Relaxed structures from a DFT study of In on Si's site in HfSiO4 (I41/amd)

They can include metastable forms and reference structures, such as a clean host or a free molecule. Learned potentials proposed many of the starting structures, and made any amorphous part.

A periodic cell (Hf16InO64Si15, charge -2, net moment 1 μB), relaxed in HSE06:
96
Lattice="6.5812 -6.5812 5.9708 6.5812 6.5812 5.9708 -6.5812 -6.5812 5.9708" pbc="T T T"
O 0.59 0.273 0.669
O -1.215 -1.728 2.63
O 1.226 -1.63 2.659
Si -0.006 -1.62 3.706
Hf 3.207 1.645 3.766
O 3.309 -0.438 4.135
O 3.309 -2.861 4.166
O 0.02 -2.838 4.793
O -0.06 -0.424 4.808
Hf 0.028 -4.919 5.22
Si 3.299 -1.636 5.221
O -4.397 -4.763 5.536
O 4.527 -4.995 5.636
O -2.028 -4.929 5.662
O 2.107 -4.944 5.653
O 2.09 1.639 5.744
O 4.516 1.641 5.656
O 2.078 -1.615 6.282
O 4.501 -1.629 6.302
Hf 6.607 4.939 6.609
Si -3.284 -4.919 6.703
Si 3.328 -4.936 6.731
Hf 6.578 -1.759 6.684
Hf -0.006 -1.638 6.683
Si 3.327 1.641 6.753
O 6.569 -3.723 6.928
O 0.021 -6.133 7.122
O 0.025 -3.722 7.11
O 6.582 0.406 7.148
O 6.61 2.836 7.119
O -3.317 -6.161 7.744
O 3.3 -6.131 7.831
O -3.313 -3.731 7.802
O 3.299 -3.701 7.769
O 3.347 0.428 7.827
O 3.332 2.868 7.808
Hf -3.299 -8.226 8.2
Hf 3.31 -8.21 8.207
In 6.284 -5.365 8.196
Si -0.008 -4.922 8.208
Hf 3.29 -1.652 8.211
Si 6.603 1.631 8.201
O -1.239 -1.762 8.546
O -1.214 -8.184 8.59
O 1.225 -8.177 8.603
O 1.201 -1.679 8.574
O 7.787 -1.686 8.616
O 5.354 -1.675 8.659
O -1.23 -4.938 9.264
O 1.196 -4.918 9.289
O 5.395 1.664 9.291
O 7.805 1.656 9.299
O 7.829 -4.918 9.497
Si -0.035 -1.706 9.62
Si 0.001 -8.19 9.662
O 5.212 -4.501 9.673
Si 6.59 -1.648 9.704
Hf 9.89 1.636 9.729
Hf 3.33 1.672 9.7
Hf 3.285 -4.907 9.804
O 3.315 -9.404 10.086
O 3.306 -6.997 10.127
O 9.885 -2.859 10.137
O 3.196 -2.82 10.099
O 9.87 -0.446 10.113
O 3.271 -0.406 10.152
O -0.147 -0.456 10.582
O 0.011 -9.425 10.676
O 0.003 -2.882 10.744
O 6.594 -0.398 10.749
O -0.004 -7.003 10.759
O 6.686 -2.777 10.862
Hf 0.08 -11.525 11.139
Si 3.289 -8.218 11.186
Hf -0.019 -4.96 11.195
Hf 6.574 -4.871 11.227
Si 3.293 -1.645 11.194
Si 9.885 -1.641 11.197
O 2.055 -4.936 11.645
O 4.484 -5.006 11.787
O 4.526 -1.652 12.243
O 2.077 -8.222 12.254
O 4.491 -8.237 12.262
O 2.117 -1.787 12.28
O 8.689 -1.612 12.288
O 11.099 -1.627 12.265
Hf 6.603 -1.616 12.681
Si 3.237 -4.956 12.762
O 6.583 -6.166 13.125
O 6.596 -3.699 13.129
O 3.204 -6.175 13.821
O 3.254 -3.734 13.822
Hf 3.267 -8.252 14.176
Si 6.584 -4.938 14.172
O 5.356 -4.916 15.219
O 7.823 -4.941 15.218

A periodic cell (Hf16InO64Si15, charge -3), relaxed in HSE06:
96
Lattice="6.5812 -6.5812 5.9708 6.5812 6.5812 5.9708 -6.5812 -6.5812 5.9708" pbc="T T T"
O -1.231 -1.588 2.641
O 1.206 -1.61 2.621
Si 0 -1.622 3.698
Hf 3.194 1.636 3.721
O 3.283 -2.864 4.13
O 3.331 -0.457 4.091
O 0.003 -2.861 4.749
O 0.035 -0.439 4.807
Hf -0.027 -4.957 5.18
Si 3.3 -1.641 5.185
O -2.089 -4.953 5.626
O -4.488 -4.948 5.583
O 2.038 -4.949 5.583
O 4.46 -4.934 5.614
O 4.601 1.647 5.641
O 2.201 1.513 5.654
O 2.089 -1.637 6.259
O 4.505 -1.63 6.262
Hf 6.598 -1.696 6.633
Hf 6.586 4.995 6.636
Si -3.316 -4.937 6.696
Si 3.239 -4.938 6.659
Hf 0.014 -1.625 6.671
Si 3.396 1.622 6.712
O 6.578 -6.218 6.927
O 6.587 -3.643 6.924
O -0.015 -6.163 7.09
O -0.004 -3.733 7.081
O 6.621 0.432 7.108
O 6.594 2.869 7.13
O 3.227 -6.161 7.724
O -3.319 -3.701 7.739
O 3.211 -3.712 7.718
O -3.345 -6.151 7.763
O 3.354 0.413 7.794
O 3.394 2.847 7.774
Hf 3.276 -8.247 8.148
Hf -3.317 -8.263 8.168
Si -0.046 -4.946 8.168
Hf 3.303 -1.657 8.171
Si 6.587 1.642 8.183
In 5.966 -4.924 8.436
O -1.204 -1.693 8.55
O -1.203 -8.265 8.563
O 1.22 -8.11 8.568
O 1.234 -1.714 8.577
O 5.377 -1.691 8.589
O 7.811 -1.661 8.616
O -1.249 -4.933 9.231
O 1.173 -4.939 9.256
O 5.364 1.629 9.261
O 7.776 1.591 9.279
O 7.79 -4.887 9.488
Si 0.013 -8.173 9.638
Hf 3.236 -4.982 9.647
Si 0.006 -1.682 9.631
Hf 9.876 1.657 9.628
Si 6.583 -1.672 9.672
Hf 3.221 1.632 9.667
O 3.186 -7.085 9.996
O 3.28 -9.468 10.088
O 3.34 -2.871 10.069
O 9.887 -2.852 10.086
O 3.287 -0.453 10.076
O 9.896 -0.428 10.051
O 0.053 -9.391 10.674
O -0.005 -6.974 10.724
O 0.008 -2.88 10.723
O -0.007 -0.464 10.664
O 6.566 -0.459 10.742
O 6.516 -2.868 10.781
Si 3.287 -8.23 11.133
Si 9.883 -1.63 11.138
Hf 0.004 -11.518 11.178
O 4.5 -5.304 11.199
Hf 0.089 -4.922 11.204
Si 3.296 -1.662 11.151
Hf 6.653 -4.919 11.35
O 2.223 -4.865 11.6
O 2.101 -8.184 12.236
O 4.516 -8.226 12.189
O 2.075 -1.659 12.206
O 11.081 -1.653 12.224
O 4.487 -1.629 12.244
O 8.668 -1.579 12.198
Si 3.637 -4.866 12.628
Hf 6.594 -1.719 12.664
O 5.208 -4.258 12.989
O 6.695 -6.174 13.147
O 7.307 -3.649 13.137
O 3.426 -6.128 13.706
O 3.063 -3.716 13.77
Hf 3.297 -8.197 14.123
Si 6.49 -4.786 14.083
O 7.758 -4.943 15.239
O 5.387 -4.886 15.327

A periodic cell (Hf16InO64Si15, net moment 1 μB), relaxed in HSE06:
96
Lattice="6.5812 -6.5812 5.9708 6.5812 6.5812 5.9708 -6.5812 -6.5812 5.9708" pbc="T T T"
O -1.192 -1.592 2.676
O 1.202 -1.591 2.676
Si 0.005 -1.641 3.774
Hf 3.293 1.66 3.805
O 3.284 -2.84 4.15
O 3.332 -0.426 4.154
O 0.005 -2.877 4.803
O 0.005 -0.453 4.859
Hf 0.004 -4.952 5.247
Si 3.3 -1.633 5.229
O -4.492 -4.897 5.607
O 4.502 -4.896 5.607
O -2.074 -4.933 5.665
O 2.084 -4.933 5.665
O 4.54 1.655 5.677
O 2.107 1.671 5.763
O 2.088 -1.634 6.302
O 4.51 -1.627 6.3
O 6.588 -6.401 6.531
Si -3.307 -4.92 6.721
Si 3.317 -4.92 6.721
Hf 6.587 -1.669 6.671
Hf 0.006 -1.647 6.707
Si 3.34 1.656 6.775
Hf 6.586 4.767 6.811
O 6.587 -3.665 6.874
O 0.005 -6.133 7.13
O 0.005 -3.72 7.12
O 6.587 0.385 7.149
O 6.587 2.769 7.184
O -3.363 -6.141 7.786
O 3.373 -6.141 7.786
O -3.321 -3.717 7.803
O 3.33 -3.717 7.804
O 3.341 0.435 7.838
O 3.377 2.873 7.843
In 6.586 -5.185 8.121
Hf -3.274 -8.208 8.213
Hf 3.284 -8.209 8.214
Si 0.005 -4.919 8.208
Hf 3.318 -1.65 8.216
Si 6.587 1.553 8.252
O -1.213 -8.147 8.58
O 1.223 -8.146 8.58
O -1.217 -1.726 8.593
O 1.227 -1.726 8.594
O 5.374 -1.678 8.628
O 7.798 -1.679 8.628
O -1.2 -4.904 9.289
O 1.211 -4.904 9.288
O 5.379 1.602 9.324
O 7.794 1.602 9.325
O 5.278 -4.974 9.547
O 7.896 -4.974 9.548
Si 0.005 -8.125 9.635
Si 0.004 -1.717 9.629
Si 6.586 -1.666 9.698
Hf 3.309 1.652 9.726
Hf 9.864 1.652 9.726
Hf 3.301 -4.922 9.777
O 3.307 -9.421 10.121
O 3.26 -7.007 10.124
O 3.274 -2.847 10.13
O 9.899 -2.847 10.13
O 3.253 -0.43 10.138
O 9.919 -0.43 10.138
O -0.005 -0.256 10.393
O 0.005 -9.347 10.66
O 0.005 -6.958 10.753
O 0.005 -2.778 10.83
O 6.586 -2.848 10.798
O 6.586 -0.441 10.772
Hf 0.005 -11.36 11.064
Si 3.292 -8.214 11.199
Hf 0.006 -4.954 11.196
Hf 6.586 -4.923 11.245
Si 3.27 -1.645 11.21
Si 9.903 -1.644 11.21
O 2.052 -4.927 11.647
O 4.485 -4.911 11.735
O 2.082 -8.207 12.27
O 4.503 -8.215 12.272
O 2.06 -1.692 12.287
O 11.113 -1.692 12.288
O 4.489 -1.632 12.274
O 8.683 -1.632 12.275
Si 3.251 -4.925 12.747
Hf 6.586 -1.627 12.651
O 6.587 -6.156 13.144
O 6.587 -3.684 13.101
O 3.25 -6.147 13.81
O 3.214 -3.708 13.814
Hf 3.272 -8.232 14.186
Si 6.587 -4.899 14.155
O 5.354 -4.848 15.205
O 7.819 -4.848 15.206

A periodic cell (Hf16InO64Si15, charge +2, net moment 1 μB), relaxed in DD-RSH-CAM:
96
Lattice="6.5812 -6.5812 5.9708 6.5812 6.5812 5.9708 -6.5812 -6.5812 5.9708" pbc="T T T"
O -1.198 -1.654 2.633
O 1.179 -1.591 2.615
Si -0.003 -1.638 3.728
Hf 3.403 1.557 3.897
O 3.27 -2.889 4.127
O 3.294 -0.497 4.157
O 0.008 -2.869 4.773
O -0.021 -0.472 4.843
Hf 0.029 -4.93 5.213
Si 3.239 -1.697 5.215
O 4.479 -5.03 5.581
O -2.16 -4.946 5.596
O 2.087 -4.931 5.632
O 4.587 1.607 5.696
O 2.174 1.617 5.788
O -4.716 -5.008 5.98
O 2.057 -1.691 6.313
O 4.445 -1.619 6.265
Hf 6.48 -1.56 6.533
Si -3.275 -5.028 6.732
Si 3.305 -4.963 6.701
Hf -0.001 -1.639 6.73
Hf 6.575 4.777 6.73
O 6.281 -3.582 6.769
Si 3.395 1.625 6.79
O -0.017 -6.114 7.082
O -0.025 -3.712 7.115
O 6.643 0.432 7.118
O 6.615 2.814 7.128
O -3.203 -6.182 7.828
O 3.242 -6.157 7.787
O -3.37 -3.765 7.787
O 3.335 -3.758 7.78
O 3.378 0.421 7.848
O 3.406 2.842 7.834
In 7.652 -4.021 8.036
Hf -3.281 -8.254 8.185
Hf 3.281 -8.226 8.192
O 5.817 -5.62 8.173
Si -0.002 -4.923 8.173
Hf 3.276 -1.672 8.217
Si 6.619 1.605 8.209
O -1.209 -8.165 8.531
O 1.211 -8.133 8.534
O 7.767 -1.889 8.608
O 5.358 -1.605 8.589
O -1.188 -1.578 8.669
O 1.201 -1.592 8.672
O 5.376 -5.141 9.278
O -1.173 -4.907 9.278
O 1.203 -4.922 9.252
O 5.418 1.622 9.281
O 7.817 1.623 9.274
Si 0 -8.129 9.574
O 7.974 -5.077 9.598
Hf 3.222 -4.961 9.686
Si 6.532 -1.672 9.677
Hf 3.355 1.628 9.658
Hf 9.871 1.626 9.674
Si 0.012 -1.561 9.763
O 3.246 -9.471 10.137
O 3.278 -7.053 10.116
O 3.28 -2.86 10.093
O 9.937 -2.88 10.112
O 9.837 -0.471 10.083
O 3.248 -0.43 10.149
O 0.003 -9.353 10.581
O -0.019 -6.959 10.694
O 6.522 -2.907 10.711
O 6.62 -0.463 10.733
O 0.01 -2.825 10.788
O -0.007 -0.396 10.921
Hf -0.084 -11.362 11.046
Si 3.267 -8.257 11.199
Hf 6.7 -4.977 11.237
Hf 0.057 -4.912 11.157
Si 3.271 -1.663 11.184
Si 9.887 -1.673 11.177
O 4.532 -4.946 11.546
O 2.112 -4.941 11.589
O 4.492 -1.665 12.229
O 8.677 -1.695 12.235
O 2.056 -8.254 12.27
O 4.478 -8.262 12.287
O 2.073 -1.673 12.276
O 11.09 -1.639 12.265
Si 3.348 -4.941 12.643
Hf 6.583 -1.639 12.626
O 6.627 -6.134 13.112
O 6.641 -3.714 13.088
O 3.314 -6.149 13.726
O 3.314 -3.75 13.731
Hf 3.366 -8.18 14.183
Si 6.637 -4.912 14.157
O 5.396 -4.912 15.195
O 7.822 -4.915 15.269

A periodic cell (Hf16InO64Si15, charge +1), relaxed in DD-RSH-CAM:
96
Lattice="6.5812 -6.5812 5.9708 6.5812 6.5812 5.9708 -6.5812 -6.5812 5.9708" pbc="T T T"
O -1.239 -1.747 2.71
O 1.174 -1.603 2.677
Si -0.023 -1.654 3.768
Hf 3.429 1.587 3.891
O 3.266 -2.875 4.127
O 3.313 -0.48 4.166
O 0.006 -2.878 4.822
O -0.034 -0.492 4.889
Hf 0.008 -4.936 5.224
Si 3.248 -1.681 5.222
O 4.436 -4.997 5.544
O -2.183 -4.93 5.631
O 2.058 -4.928 5.624
O 4.6 1.631 5.706
O 2.182 1.626 5.825
O -4.726 -5.006 5.949
O 2.061 -1.682 6.323
O 4.451 -1.592 6.275
Hf 6.512 -1.522 6.562
Si 3.283 -4.96 6.677
Si -3.322 -4.996 6.758
O 6.265 -3.507 6.755
Hf -0.01 -1.652 6.759
Si 3.415 1.631 6.807
Hf 6.527 4.955 6.816
O -0.011 -6.118 7.096
O -0.006 -3.719 7.134
O 6.643 0.499 7.125
O 6.608 2.9 7.15
O 3.212 -6.171 7.74
O 6.078 -6.004 7.689
O -3.218 -6.172 7.836
O -3.452 -3.77 7.829
O 3.339 -3.759 7.76
O 3.386 0.428 7.868
O 3.397 2.842 7.858
In 7.362 -4.294 8.085
Hf -3.298 -8.242 8.194
Hf 3.273 -8.238 8.205
Si 0.043 -4.928 8.193
Hf 3.279 -1.663 8.223
Si 6.604 1.681 8.213
O -1.216 -8.148 8.539
O 1.201 -8.124 8.539
O 7.746 -1.885 8.595
O 5.345 -1.582 8.6
O -1.209 -1.587 8.676
O 1.187 -1.585 8.684
O 5.478 -5.387 8.897
O -1.133 -4.888 9.292
O 1.266 -4.919 9.251
O 5.408 1.643 9.302
O 7.806 1.653 9.277
Si -0.007 -8.107 9.591
Hf 3.342 -4.992 9.602
Hf 9.861 1.632 9.65
O 8.013 -5.116 9.66
Si 6.532 -1.692 9.671
Hf 3.331 1.628 9.694
Si -0.01 -1.552 9.777
O 3.29 -7.057 10.1
O 3.291 -2.867 10.089
O 9.938 -2.873 10.13
O 9.81 -0.467 10.084
O 3.208 -9.473 10.158
O 3.233 -0.435 10.16
O 0.004 -9.339 10.58
O -0.009 -6.931 10.705
O 6.5 -2.957 10.674
O 6.608 -0.49 10.747
O 0.001 -2.786 10.819
O -0.039 -0.364 10.91
Hf -0.115 -11.354 11.09
Si 3.265 -8.248 11.201
Hf 0.099 -4.852 11.183
Si 3.251 -1.673 11.192
Si 9.866 -1.662 11.186
Hf 6.729 -5.013 11.262
O 4.571 -4.97 11.49
O 2.153 -4.937 11.566
O 4.48 -1.673 12.232
O 8.648 -1.712 12.232
O 4.468 -8.286 12.295
O 2.057 -8.198 12.266
O 2.059 -1.644 12.299
O 11.056 -1.63 12.289
Si 3.38 -4.947 12.614
Hf 6.565 -1.642 12.638
O 6.627 -6.133 13.136
O 6.632 -3.716 13.094
O 3.34 -6.149 13.71
O 3.348 -3.75 13.705
Hf 3.305 -8.216 14.182
Si 6.633 -4.905 14.178
O 5.389 -4.899 15.206
O 7.815 -4.909 15.284

A periodic cell (Hf16InO64Si15, charge -1), relaxed in DD-RSH-CAM:
96
Lattice="6.5812 -6.5812 5.9708 6.5812 6.5812 5.9708 -6.5812 -6.5812 5.9708" pbc="T T T"
O -1.199 -1.594 2.654
O 1.21 -1.599 2.656
Si 0.005 -1.63 3.725
Hf 3.303 1.648 3.813
O 3.297 -2.841 4.155
O 3.322 -0.437 4.155
O 0.003 -2.853 4.784
O 0.006 -0.456 4.835
Hf 0.005 -4.932 5.223
Si 3.299 -1.638 5.224
O -4.471 -4.93 5.611
O 4.482 -4.936 5.613
O -2.075 -4.934 5.663
O 2.085 -4.933 5.662
O 4.526 1.649 5.674
O 2.113 1.648 5.805
O 2.096 -1.641 6.294
O 4.5 -1.613 6.292
Hf 6.586 -1.633 6.632
Hf 6.586 4.931 6.633
Si -3.298 -4.933 6.722
Si 3.308 -4.933 6.722
Hf 0.004 -1.657 6.688
O 6.594 -6.266 6.802
O 6.583 -3.599 6.803
Si 3.349 1.649 6.787
O 0.005 -6.13 7.112
O 0.005 -3.736 7.112
O 6.586 0.447 7.148
O 6.585 2.851 7.148
O -3.333 -6.138 7.791
O 3.34 -6.137 7.792
O -3.331 -3.729 7.793
O 3.341 -3.728 7.792
O 3.367 0.436 7.846
O 3.367 2.862 7.844
Hf -3.3 -8.21 8.21
Hf 3.309 -8.209 8.21
Si 0.004 -4.933 8.198
In 6.583 -4.932 8.209
Hf 3.31 -1.656 8.208
Si 6.586 1.649 8.219
O -1.209 -8.151 8.573
O 1.219 -8.151 8.572
O -1.209 -1.715 8.572
O 1.218 -1.713 8.573
O 5.381 -1.687 8.626
O 7.79 -1.688 8.625
O -1.197 -4.933 9.269
O 1.206 -4.932 9.27
O 5.389 1.648 9.305
O 7.783 1.648 9.305
Si 0.005 -8.169 9.629
O 5.251 -4.937 9.616
O 7.919 -4.932 9.614
Si 0.004 -1.696 9.63
Si 6.586 -1.655 9.695
Hf 9.862 1.65 9.727
Hf 3.31 1.65 9.728
Hf 3.285 -4.933 9.786
O 3.296 -9.421 10.124
O 3.266 -7.018 10.127
O 3.268 -2.846 10.125
O 9.904 -2.847 10.126
O 3.293 -0.443 10.125
O 9.877 -0.444 10.124
O 0.005 -9.405 10.612
O 0.002 -0.46 10.613
O 0.005 -6.991 10.743
O 0.004 -2.874 10.743
O 6.585 -2.828 10.806
O 6.586 -0.432 10.755
Hf 0.005 -11.513 11.109
Si 3.291 -8.219 11.195
Hf 0.004 -4.933 11.194
Si 3.291 -1.646 11.194
Si 9.881 -1.646 11.194
Hf 6.585 -4.933 11.278
O 2.063 -4.932 11.646
O 4.476 -4.93 11.776
O 2.09 -8.198 12.262
O 4.494 -8.221 12.264
O 2.091 -1.671 12.262
O 11.081 -1.668 12.263
O 4.494 -1.642 12.264
O 8.678 -1.643 12.264
Hf 6.586 -1.628 12.662
Si 3.241 -4.932 12.759
O 6.585 -6.157 13.135
O 6.586 -3.708 13.135
O 3.223 -6.146 13.816
O 3.223 -3.719 13.816
Hf 3.281 -8.237 14.178
Si 6.585 -4.932 14.18
O 5.361 -4.932 15.225
O 7.81 -4.933 15.224

A periodic cell (Hf16InO64Si15, charge -2, net moment 1 μB), relaxed in DD-RSH-CAM:
96
Lattice="6.5812 -6.5812 5.9708 6.5812 6.5812 5.9708 -6.5812 -6.5812 5.9708" pbc="T T T"
O 0.532 0.275 0.667
O -1.21 -1.721 2.635
O 1.219 -1.628 2.66
Si -0.007 -1.62 3.705
Hf 3.217 1.647 3.773
O 3.309 -0.444 4.14
O 3.308 -2.851 4.165
O 0.02 -2.832 4.788
O -0.051 -0.436 4.811
Hf 0.025 -4.919 5.219
Si 3.299 -1.637 5.221
O -4.393 -4.79 5.542
O 4.512 -4.989 5.632
O -2.036 -4.93 5.664
O 2.111 -4.94 5.656
O 4.512 1.641 5.661
O 2.104 1.643 5.753
O 2.089 -1.619 6.282
O 4.495 -1.629 6.298
Hf 6.607 4.935 6.602
Si -3.282 -4.921 6.704
Si 3.326 -4.938 6.732
Hf 6.581 -1.747 6.678
Hf -0.005 -1.643 6.676
Si 3.331 1.641 6.758
O 6.581 -3.715 6.914
O 0.02 -6.126 7.123
O 0.022 -3.733 7.111
O 6.582 0.418 7.148
O 6.608 2.828 7.12
O -3.322 -6.151 7.745
O 3.293 -6.128 7.824
O -3.313 -3.736 7.796
O 3.305 -3.709 7.768
O 3.348 0.436 7.828
O 3.336 2.858 7.813
Hf -3.304 -8.222 8.2
Hf 3.314 -8.207 8.209
In 6.314 -5.321 8.199
Si -0.006 -4.925 8.208
Hf 3.296 -1.658 8.211
Si 6.601 1.633 8.201
O -1.23 -1.759 8.542
O -1.206 -8.182 8.589
O 1.215 -8.177 8.598
O 1.195 -1.687 8.569
O 7.782 -1.685 8.621
O 5.365 -1.677 8.658
O -1.219 -4.939 9.263
O 1.188 -4.919 9.287
O 5.4 1.663 9.289
O 7.793 1.655 9.297
O 7.836 -4.906 9.513
Si -0.032 -1.711 9.613
Si 0.001 -8.187 9.658
O 5.214 -4.539 9.688
Si 6.59 -1.646 9.704
Hf 9.884 1.637 9.733
Hf 3.33 1.668 9.706
Hf 3.285 -4.91 9.808
O 3.31 -9.401 10.093
O 3.3 -7.008 10.13
O 3.208 -2.816 10.105
O 9.888 -2.849 10.137
O 9.871 -0.453 10.116
O 3.277 -0.419 10.148
O -0.135 -0.469 10.569
O 0.013 -9.412 10.667
O 0.003 -2.876 10.737
O 6.593 -0.405 10.748
O -0.003 -7.008 10.753
O 6.671 -2.771 10.857
Hf 0.072 -11.525 11.137
Si 3.29 -8.219 11.186
Hf -0.015 -4.958 11.195
Hf 6.573 -4.876 11.231
Si 3.296 -1.644 11.193
Si 9.884 -1.64 11.197
O 2.062 -4.937 11.651
O 4.472 -5.001 11.799
O 4.516 -1.65 12.245
O 2.087 -8.222 12.253
O 4.484 -8.235 12.259
O 2.123 -1.77 12.273
O 8.695 -1.619 12.283
O 11.091 -1.631 12.261
Hf 6.601 -1.615 12.677
Si 3.233 -4.955 12.768
O 6.585 -6.157 13.126
O 6.594 -3.71 13.128
O 3.204 -6.165 13.825
O 3.248 -3.74 13.824
Hf 3.267 -8.253 14.175
Si 6.583 -4.938 14.173
O 5.364 -4.917 15.219
O 7.811 -4.94 15.219

A periodic cell (Hf16InO64Si15, charge -3), relaxed in DD-RSH-CAM:
96
Lattice="6.5812 -6.5812 5.9708 6.5812 6.5812 5.9708 -6.5812 -6.5812 5.9708" pbc="T T T"
O -1.222 -1.593 2.641
O 1.201 -1.613 2.625
Si 0 -1.625 3.697
Hf 3.196 1.636 3.725
O 3.286 -2.855 4.132
O 3.326 -0.464 4.097
O 0.004 -2.854 4.749
O 0.03 -0.45 4.804
Hf -0.029 -4.955 5.18
Si 3.3 -1.642 5.186
O -2.096 -4.953 5.628
O -4.479 -4.948 5.583
O 2.043 -4.947 5.586
O 4.449 -4.936 5.613
O 4.593 1.646 5.649
O 2.209 1.53 5.664
O 2.097 -1.638 6.257
O 4.497 -1.63 6.261
Hf 6.6 -1.696 6.627
Hf 6.59 4.995 6.63
Si -3.315 -4.938 6.696
Si 3.239 -4.938 6.659
Hf 0.014 -1.626 6.669
Si 3.394 1.624 6.719
O 6.576 -6.222 6.909
O 6.583 -3.64 6.906
O -0.015 -6.15 7.09
O -0.006 -3.739 7.083
O 6.62 0.441 7.109
O 6.594 2.859 7.127
O 3.23 -6.15 7.724
O -3.319 -3.709 7.737
O 3.217 -3.72 7.718
O -3.342 -6.146 7.76
O 3.355 0.422 7.797
O 3.385 2.841 7.778
Hf -3.318 -8.262 8.165
Hf 3.279 -8.243 8.152
Si -0.047 -4.943 8.168
Hf 3.302 -1.659 8.173
Si 6.59 1.642 8.182
In 6.006 -4.925 8.412
O -1.196 -1.693 8.549
O -1.193 -8.254 8.56
O 1.216 -8.108 8.568
O 1.226 -1.714 8.573
O 5.383 -1.689 8.593
O 7.803 -1.663 8.619
O -1.241 -4.932 9.23
O 1.161 -4.939 9.254
O 5.373 1.632 9.257
O 7.769 1.598 9.277
O 7.794 -4.892 9.504
Si 0.015 -8.168 9.633
Si 0.007 -1.686 9.626
Hf 9.876 1.657 9.628
Hf 3.215 -4.983 9.663
Si 6.583 -1.669 9.672
Hf 3.22 1.634 9.672
O 3.195 -7.093 10.002
O 3.28 -9.461 10.09
O 3.331 -2.861 10.069
O 9.89 -2.844 10.087
O 3.287 -0.46 10.079
O 9.892 -0.438 10.055
O 0.048 -9.377 10.664
O -0.003 -6.979 10.721
O 0.008 -2.875 10.718
O -0.005 -0.477 10.655
O 6.57 -0.461 10.738
O 6.523 -2.855 10.781
Si 3.287 -8.232 11.134
Si 9.885 -1.632 11.139
Hf 0.007 -11.518 11.175
O 4.488 -5.286 11.203
Hf 0.087 -4.921 11.203
Si 3.296 -1.662 11.151
Hf 6.651 -4.919 11.362
O 2.226 -4.864 11.607
O 2.107 -8.189 12.231
O 4.508 -8.227 12.188
O 2.084 -1.66 12.204
O 11.076 -1.653 12.222
O 4.483 -1.642 12.238
O 8.68 -1.588 12.2
Si 3.636 -4.874 12.635
Hf 6.601 -1.708 12.662
O 5.199 -4.296 13
O 6.7 -6.169 13.144
O 7.275 -3.646 13.143
O 3.42 -6.128 13.71
O 3.08 -3.721 13.774
Hf 3.296 -8.203 14.12
Si 6.482 -4.792 14.079
O 7.745 -4.939 15.237
O 5.396 -4.89 15.33

A periodic cell (Hf16InO64Si15, net moment 1 μB), relaxed in DD-RSH-CAM:
96
Lattice="6.5812 -6.5812 5.9708 6.5812 6.5812 5.9708 -6.5812 -6.5812 5.9708" pbc="T T T"
O -1.185 -1.599 2.683
O 1.195 -1.599 2.683
Si 0.005 -1.645 3.777
Hf 3.289 1.659 3.809
O 3.289 -2.833 4.152
O 3.331 -0.433 4.156
O 0.005 -2.872 4.806
O 0.005 -0.461 4.855
Hf 0.005 -4.951 5.248
Si 3.301 -1.633 5.228
O -4.482 -4.894 5.611
O 4.492 -4.894 5.612
O -2.08 -4.934 5.666
O 2.09 -4.934 5.666
O 4.534 1.654 5.682
O 2.118 1.668 5.767
O 2.096 -1.634 6.298
O 4.504 -1.627 6.297
O 6.588 -6.399 6.534
Si -3.304 -4.92 6.722
Si 3.313 -4.92 6.723
Hf 6.586 -1.66 6.671
Hf 0.005 -1.649 6.696
Si 3.341 1.655 6.779
Hf 6.586 4.783 6.819
O 6.586 -3.657 6.868
O 0.005 -6.127 7.132
O 0.005 -3.728 7.123
O 6.587 0.397 7.153
O 6.587 2.771 7.184
O -3.358 -6.135 7.784
O 3.369 -6.135 7.784
O -3.321 -3.723 7.801
O 3.33 -3.723 7.801
O 3.343 0.441 7.84
O 3.372 2.865 7.844
In 6.586 -5.188 8.115
Hf -3.275 -8.207 8.215
Hf 3.285 -8.207 8.215
Si 0.005 -4.921 8.21
Hf 3.319 -1.652 8.214
Si 6.586 1.563 8.251
O -1.206 -8.148 8.581
O 1.215 -8.148 8.581
O -1.211 -1.729 8.582
O 1.22 -1.728 8.584
O 5.38 -1.676 8.631
O 7.792 -1.676 8.631
O -1.192 -4.903 9.289
O 1.202 -4.904 9.29
O 5.386 1.605 9.322
O 7.787 1.605 9.323
Si 0.005 -8.124 9.634
O 5.28 -4.973 9.551
O 7.893 -4.972 9.551
Si 0.004 -1.748 9.606
Si 6.586 -1.663 9.698
Hf 3.308 1.652 9.727
Hf 9.865 1.651 9.728
Hf 3.302 -4.923 9.78
O 3.302 -9.414 10.123
O 3.261 -7.014 10.127
O 3.275 -2.841 10.133
O 9.898 -2.841 10.133
O 3.255 -0.439 10.139
O 9.917 -0.439 10.139
O -0.006 -0.267 10.355
O 0.005 -9.337 10.659
O 0.005 -6.961 10.748
O 0.006 -2.762 10.83
O 6.586 -2.836 10.797
O 6.586 -0.447 10.771
Hf 0.005 -11.357 11.075
Si 3.29 -8.214 11.199
Hf 0.005 -4.954 11.197
Hf 6.587 -4.922 11.244
Si 3.269 -1.646 11.21
Si 9.903 -1.645 11.21
O 2.058 -4.927 11.652
O 4.474 -4.914 11.738
O 2.087 -8.208 12.268
O 4.495 -8.215 12.268
O 2.068 -1.691 12.286
O 11.105 -1.69 12.287
O 4.481 -1.632 12.274
O 8.691 -1.633 12.273
Si 3.25 -4.926 12.75
Hf 6.586 -1.626 12.653
O 6.587 -6.146 13.143
O 6.587 -3.69 13.101
O 3.248 -6.14 13.811
O 3.22 -3.716 13.814
Hf 3.271 -8.234 14.185
Si 6.587 -4.898 14.155
O 5.367 -4.857 15.209
O 7.807 -4.856 15.21
